Relaxed structures: InSe

A uniaxial stress strained InSe along [11-20]. Positive strain is tensile. The atoms and the rest of the lattice relaxed, so that the only stress is the imposed one.

InSe (R3m), +0.75% uniaxial strain along [11-20], relaxed in PBE+D3(BJ):
{"group": "Cm", "cell": {"a": 6.978, "b": 4.068, "c": 8.612, "beta": 105.84}, "sites": [["In", "2a", 0.1135, 0, 0.337], ["In", "2a", 0.4999, 0.5, 0.9997], ["Se", "2a", 0.1134, 0.5, 0.8455], ["Se", "2a", 0.3309, 0.5, 0.4909]]}

InSe (R3m), +1.5% uniaxial strain along [11-20], relaxed in PBE+D3(BJ):
{"group": "Cm", "cell": {"a": 6.963, "b": 4.098, "c": 8.6, "beta": 106.02}, "sites": [["In", "2a", 0.1149, 0, 0.3374], ["In", "2a", 0.4998, 0.5, 0.9993], ["Se", "2a", 0.1116, 0.5, 0.8455], ["Se", "2a", 0.3314, 0.5, 0.4909]]}

InSe (R3m), +2.25% uniaxial strain along [11-20], relaxed in PBE+D3(BJ):
{"group": "Cm", "cell": {"a": 6.948, "b": 4.128, "c": 8.588, "beta": 106.2}, "sites": [["In", "2a", 0.1163, 0, 0.3378], ["In", "2a", 0.4996, 0.5, 0.9988], ["Se", "2a", 0.1097, 0.5, 0.8455], ["Se", "2a", 0.3321, 0.5, 0.491]]}

InSe (R3m), +2.25% uniaxial strain along [11-20], other dimensions held, relaxed in PBE+D3(BJ):
{"group": "Cm", "cell": {"a": 6.993, "b": 4.128, "c": 8.623, "beta": 105.68}, "sites": [["In", "2a", 0.3855, 0.5, 0.663], ["In", "2a", 0.4995, 0.5, 0.0004], ["Se", "2a", 0.171, 0, 0.5113], ["Se", "2a", 0.3863, 0, 0.1523]]}
